Relaxed structures: LaPd8Cu4

One point defect at a time was put into LaPd8Cu4: Pd-on-Cu antisite; Pd vacancy (14-fold site); Pd interstitial. The perfect cell has 26 atoms. Its lattice was held, and the atoms relaxed.

LaPd8Cu4 (C2/m), relaxed in r2SCAN:
{"group": "C2/m", "cell": {"a": 10.208, "b": 8.904, "c": 4.992, "beta": 119.28}, "sites": [["Cu", "4e", 0.25, 0.25, 0], ["Cu", "4f", 0.25, 0.25, 0.5], ["La", "2a", 0, 0, 0], ["Pd", "4g", 0, 0.3484, 0], ["Pd", "4h", 0, 0.2208, 0.5], ["Pd", "4i", 0.1516, 0.5, 0.652], ["Pd", "4i", 0.221, 0, 0.7209]]}

LaPd8Cu4 (C2/m), relaxed in PBEsol:
{"group": "C2/m", "cell": {"a": 10.131, "b": 8.843, "c": 4.943, "beta": 119.2}, "sites": [["Cu", "4e", 0.25, 0.25, 0], ["Cu", "4f", 0.25, 0.25, 0.5], ["La", "2a", 0, 0, 0], ["Pd", "4g", 0, 0.3493, 0], ["Pd", "4h", 0, 0.2202, 0.5], ["Pd", "4i", 0.1507, 0.5, 0.6511], ["Pd", "4i", 0.2204, 0, 0.7203]]}

A neutral Pd-on-Cu antisite in LaPd8Cu4 (C2/m), 26-atom cell, relaxed in r2SCAN:
26
Lattice="-4.4518 4.4518 2.496 4.4518 4.4518 2.496 4.4518 4.4518 -7.488" pbc="T T T"
Pd 2.484 4.438 -4.994
Pd 4.412 6.392 -4.962
Pd 3.111 8.862 -4.997
Cu 2.226 2.226 -3.744
Cu 2.213 6.667 -3.738
Pd 1.346 4.456 -2.509
La 4.452 4.452 -2.496
Pd -0.01 6.926 -2.5
Pd 4.445 7.552 -2.486
Pd 1.954 8.862 -2.466
Pd 4.489 10.238 -2.496
Cu 2.247 2.248 -1.283
Cu 2.226 6.678 -1.248
Cu 2.205 11.108 -1.213
La 0 0 0
Pd -0.038 3.118 0
Pd 2.497 4.494 -0.03
Pd 0.007 5.803 -0.01
Pd 4.461 6.429 0.004
Pd 3.106 8.899 0.013
Cu -2.226 2.226 1.248
Pd 2.226 2.226 1.248
Cu 2.239 6.688 1.242
Pd 1.34 4.493 2.501
Pd 0.04 6.963 2.466
Pd 1.968 8.917 2.498

A neutral Pd-on-Cu antisite in LaPd8Cu4 (C2/m), 26-atom cell, relaxed in PBEsol:
26
Lattice="-4.4215 4.4215 2.4713 4.4215 4.4215 2.4713 4.4215 4.4215 -7.4138" pbc="T T T"
Pd 2.471 4.411 -4.943
Pd 4.385 6.346 -4.916
Pd 3.097 8.806 -4.947
Cu 2.211 2.211 -3.707
Cu 2.199 6.623 -3.702
Cu 6.612 6.612 -3.67
Pd 1.329 4.427 -2.482
La 4.422 4.422 -2.471
Pd -0.009 6.886 -2.474
Pd 4.413 7.509 -2.461
Pd 4.454 10.162 -2.472
Pd 1.934 8.806 -2.445
Cu 2.231 2.231 -1.272
Cu 2.211 6.632 -1.236
La 0 0 0
Pd -0.032 3.102 0
Pd 2.487 4.459 -0.026
Pd 0.009 5.756 -0.01
Pd 4.43 6.379 0.003
Pd 3.092 8.838 0.011
Cu -2.211 2.211 1.236
Pd 2.211 2.211 1.236
Cu 2.223 6.641 1.23
Pd 0.036 6.918 2.444
Pd 1.325 4.458 2.476
Pd 1.95 8.854 2.472

A neutral Pd vacancy (14-fold site) in LaPd8Cu4 (C2/m), 26-atom cell, relaxed in r2SCAN:
25
Lattice="-4.4518 4.4518 2.496 4.4518 4.4518 2.496 4.4518 4.4518 -7.488" pbc="T T T"
Pd 2.473 4.43 -5.021
Pd 4.434 6.398 -5.005
Cu 6.676 11.086 -3.76
Cu 2.244 6.645 -3.745
Pd 2.013 8.904 -2.59
Pd 1.359 4.452 -2.496
Pd 0.007 6.945 -2.507
Pd 4.459 7.537 -2.493
Pd 4.466 10.265 -2.495
Cu 2.236 6.692 -1.255
Cu 2.215 11.116 -1.26
Cu 2.244 2.259 -1.247
Cu -2.215 6.664 -1.241
Pd 0.014 3.09 -0.001
Pd 2.473 4.473 0.029
Pd 0.007 5.818 -0.003
Pd 4.459 6.41 0.011
La 0.044 8.904 0
Pd 3.1 8.904 0
Cu 2.224 2.269 1.264
Cu 2.215 6.691 1.26
La -4.447 4.452 2.496
Pd 1.162 4.452 2.496
Pd -0.017 6.957 2.509
Pd 2.013 8.904 2.59

A neutral Pd vacancy (14-fold site) in LaPd8Cu4 (C2/m), 26-atom cell, relaxed in PBEsol:
25
Lattice="-4.4215 4.4215 2.4713 4.4215 4.4215 2.4713 4.4215 4.4215 -7.4138" pbc="T T T"
Pd 2.457 4.401 -4.974
Pd 4.409 6.341 -4.956
Cu 2.233 6.602 -3.709
Cu 6.633 11.015 -3.723
Pd 1.997 8.842 -2.557
Pd 1.344 4.422 -2.471
Pd 0.009 6.904 -2.484
Pd 4.43 7.494 -2.468
Pd 4.436 10.186 -2.471
Cu 2.233 2.241 -1.234
Cu -2.199 6.62 -1.23
Cu 2.223 6.645 -1.241
Cu 2.201 11.04 -1.247
Pd 0.014 3.078 -0.001
Pd 2.457 4.442 0.031
Pd 0.009 5.771 -0.003
Pd 4.431 6.36 0.013
La 0.043 8.843 0
Pd 3.091 8.843 0
Cu 2.201 6.646 1.247
Cu 2.211 2.25 1.251
Pd 1.126 4.422 2.471
La 4.42 4.422 2.471
Pd -0.013 6.924 2.485
Pd 1.997 8.844 2.557

A neutral Pd interstitial in LaPd8Cu4 (C2/m), 26-atom cell, relaxed in r2SCAN:
27
Lattice="-4.4518 4.4518 2.496 4.4518 4.4518 2.496 4.4518 4.4518 -7.488" pbc="T T T"
Cu 6.511 6.525 -6.25
Cu 2.242 6.532 -6.128
Pd 3.472 4.255 -5.366
Pd 4.488 6.544 -4.874
Pd 3.127 8.852 -4.933
Pd 5.819 8.872 -4.693
Cu 2.26 6.69 -3.737
Pd 0.132 6.434 -2.554
Pd 4.087 10.247 -2.629
Pd 4.234 7.411 -2.394
Pd 1.738 8.778 -2.417
Pd 1.302 4.179 -1.962
Cu 5.897 9.041 -1.799
Pd -2.143 6.718 -1.197
Cu 2.189 11.045 -1.165
Cu 2.19 6.513 -1.137
Pd 3.068 8.695 -0.026
Pd -0.055 2.949 0.082
Pd 0.053 5.659 0.107
Pd 4.444 6.259 0.057
La -0.023 8.79 0.105
Pd 2.511 4.311 0.296
Cu -2.187 6.499 1.347
Cu 2.24 6.556 1.344
Pd 0.026 6.869 2.496
Pd 2.032 8.781 2.513
La 0.155 8.783 4.766

A neutral Pd interstitial in LaPd8Cu4 (C2/m), 26-atom cell, relaxed in PBEsol:
27
Lattice="-4.4215 4.4215 2.4713 4.4215 4.4215 2.4713 4.4215 4.4215 -7.4138" pbc="T T T"
Cu 6.464 6.485 -6.178
Cu 2.219 6.482 -6.063
Pd 3.463 4.214 -5.354
Pd 3.114 8.792 -4.886
Pd 4.446 6.488 -4.814
Pd 5.773 8.802 -4.659
Cu 2.243 6.664 -3.686
Pd 4.062 10.17 -2.6
Pd 0.125 6.385 -2.521
Pd 4.217 7.382 -2.361
Pd 1.719 8.722 -2.386
Pd 1.272 4.145 -1.942
Cu 5.889 8.996 -1.788
Pd -2.125 6.682 -1.179
Cu 2.176 6.467 -1.128
Cu 2.167 10.964 -1.149
Pd 3.047 8.637 -0.023
Pd -0.059 2.933 0.091
Pd 0.048 5.611 0.112
Pd 4.415 6.21 0.055
La -0.036 8.733 0.095
Pd 2.5 4.28 0.282
Cu -2.175 6.454 1.338
Cu 2.227 6.505 1.334
Pd 0.026 6.826 2.474
Pd 2.012 8.723 2.482
La 0.172 8.725 4.703
